Relaxed structures: Ge3Si8C

In Ge3Si8C, one Si atom in 32 (site 5 of 8) was replaced by As or Sn. All runs used one cell of 48 atoms, in which the atoms and the lattice relaxed.

As substituting for Si (site 5 of 8) in Ge3Si8C (P3m1), 1 in 32, relaxed in r2SCAN:
{"group": "P3m1", "cell": {"a": 7.575, "c": 18.537}, "sites": [["As", "1a", 0, 0, 0.6139], ["C", "1b", "1/3", "2/3", 0.4585], ["C", "3d", 0.3363, 0.1681, 0.4587], ["Ge", "1b", "1/3", "2/3", 0.5665], ["Ge", "1c", "2/3", "1/3", 0.3027], ["Ge", "1c", "2/3", "1/3", 0.9145], ["Ge", "3d", 0.1663, 0.3326, 0.9142], ["Ge", "3d", 0.1669, 0.3338, 0.3029], ["Ge", "3d", 0.3471, 0.1736, 0.5659], ["Si", "1a", 0, 0, 0.1308], ["Si", "1a", 0, 0, 0.2576], ["Si", "1a", 0, 0, 0.7432], ["Si", "1b", "1/3", "2/3", 0.0866], ["Si", "1b", "1/3", "2/3", 0.9599], ["Si", "1c", "2/3", "1/3", 0.4311], ["Si", "1c", "2/3", "1/3", 0.7853], ["Si", "3d", 0.0002, 0.5001, 0.1303], ["Si", "3d", 0.0002, 0.5001, 0.257], ["Si", "3d", 0.004, 0.502, 0.6157], ["Si", "3d", 0.1674, 0.3347, 0.7848], ["Si", "3d", 0.1692, 0.3383, 0.4312], ["Si", "3d", 0.3331, 0.1665, 0.087], ["Si", "3d", 0.3334, 0.1667, 0.9605], ["Si", "3d", 0.5003, 0.0007, 0.7416]]}

As substituting for Si (site 5 of 8) in Ge3Si8C (P3m1), 1 in 32, relaxed in PBEsol:
{"group": "P3m1", "cell": {"a": 7.556, "c": 18.521}, "sites": [["As", "1a", 0, 0, 0.6143], ["C", "1b", "1/3", "2/3", 0.4578], ["C", "3d", 0.332, 0.166, 0.4582], ["Ge", "1b", "1/3", "2/3", 0.5656], ["Ge", "1c", "2/3", "1/3", 0.3031], ["Ge", "1c", "2/3", "1/3", 0.9143], ["Ge", "3d", 0.1664, 0.3327, 0.9142], ["Ge", "3d", 0.1666, 0.3332, 0.3033], ["Ge", "3d", 0.3467, 0.1733, 0.5653], ["Si", "1a", 0, 0, 0.1307], ["Si", "1a", 0, 0, 0.2572], ["Si", "1a", 0, 0, 0.7434], ["Si", "1b", "1/3", "2/3", 0.0868], ["Si", "1b", "1/3", "2/3", 0.9604], ["Si", "1c", "2/3", "1/3", 0.4316], ["Si", "1c", "2/3", "1/3", 0.7853], ["Si", "3d", 0.0001, 0.5001, 0.1306], ["Si", "3d", 0.0004, 0.5002, 0.2572], ["Si", "3d", 0.0045, 0.5022, 0.6154], ["Si", "3d", 0.1675, 0.3351, 0.7848], ["Si", "3d", 0.1676, 0.3351, 0.4316], ["Si", "3d", 0.3333, 0.1666, 0.0871], ["Si", "3d", 0.3335, 0.1667, 0.9607], ["Si", "3d", 0.5004, 0.0009, 0.7413]]}

Sn substituting for Si (site 5 of 8) in Ge3Si8C (P3m1), 1 in 32, relaxed in r2SCAN:
{"group": "P3m1", "cell": {"a": 7.593, "c": 18.669}, "sites": [["C", "1b", "1/3", "2/3", 0.4586], ["C", "3d", 0.3431, 0.1716, 0.4572], ["Ge", "1b", "1/3", "2/3", 0.567], ["Ge", "1c", "2/3", "1/3", 0.3008], ["Ge", "1c", "2/3", "1/3", 0.9143], ["Ge", "3d", 0.167, 0.3341, 0.3013], ["Ge", "3d", 0.1685, 0.337, 0.9162], ["Ge", "3d", 0.3488, 0.1744, 0.5644], ["Si", "1a", 0, 0, 0.1301], ["Si", "1a", 0, 0, 0.2563], ["Si", "1a", 0, 0, 0.7541], ["Si", "1b", "1/3", "2/3", 0.0886], ["Si", "1b", "1/3", "2/3", 0.9639], ["Si", "1c", "2/3", "1/3", 0.4276], ["Si", "1c", "2/3", "1/3", 0.7853], ["Si", "3d", 0.1695, 0.3389, 0.7879], ["Si", "3d", 0.1696, 0.3392, 0.4291], ["Si", "3d", 0.3333, 0.1666, 0.0865], ["Si", "3d", 0.3334, 0.1667, 0.9604], ["Si", "3d", 0.5, 0, 0.6147], ["Si", "3d", 0.5002, 0.0005, 0.2556], ["Si", "3d", 0.5003, 0.0006, 0.7414], ["Si", "3d", 0.5004, 0.0008, 0.13], ["Sn", "1a", 0, 0, 0.6196]]}

Sn substituting for Si (site 5 of 8) in Ge3Si8C (P3m1), 1 in 32, relaxed in PBEsol:
{"group": "P3m1", "cell": {"a": 7.57, "c": 18.658}, "sites": [["C", "1b", "1/3", "2/3", 0.4578], ["C", "3d", 0.3458, 0.1729, 0.4563], ["Ge", "1b", "1/3", "2/3", 0.5659], ["Ge", "1c", "2/3", "1/3", 0.3011], ["Ge", "1c", "2/3", "1/3", 0.9143], ["Ge", "3d", 0.1673, 0.3346, 0.3019], ["Ge", "3d", 0.1686, 0.3372, 0.9161], ["Ge", "3d", 0.3495, 0.1747, 0.5631], ["Si", "1a", 0, 0, 0.1307], ["Si", "1a", 0, 0, 0.2569], ["Si", "1a", 0, 0, 0.7542], ["Si", "1b", "1/3", "2/3", 0.0889], ["Si", "1b", "1/3", "2/3", 0.9644], ["Si", "1c", "2/3", "1/3", 0.4278], ["Si", "1c", "2/3", "1/3", 0.7854], ["Si", "3d", 0.0006, 0.5003, 0.6148], ["Si", "3d", 0.1698, 0.3396, 0.788], ["Si", "3d", 0.171, 0.3421, 0.4297], ["Si", "3d", 0.333, 0.1665, 0.0866], ["Si", "3d", 0.3333, 0.1666, 0.9607], ["Si", "3d", 0.5002, 0.0005, 0.2556], ["Si", "3d", 0.5004, 0.0008, 0.7412], ["Si", "3d", 0.5005, 0.001, 0.1302], ["Sn", "1a", 0, 0, 0.6196]]}
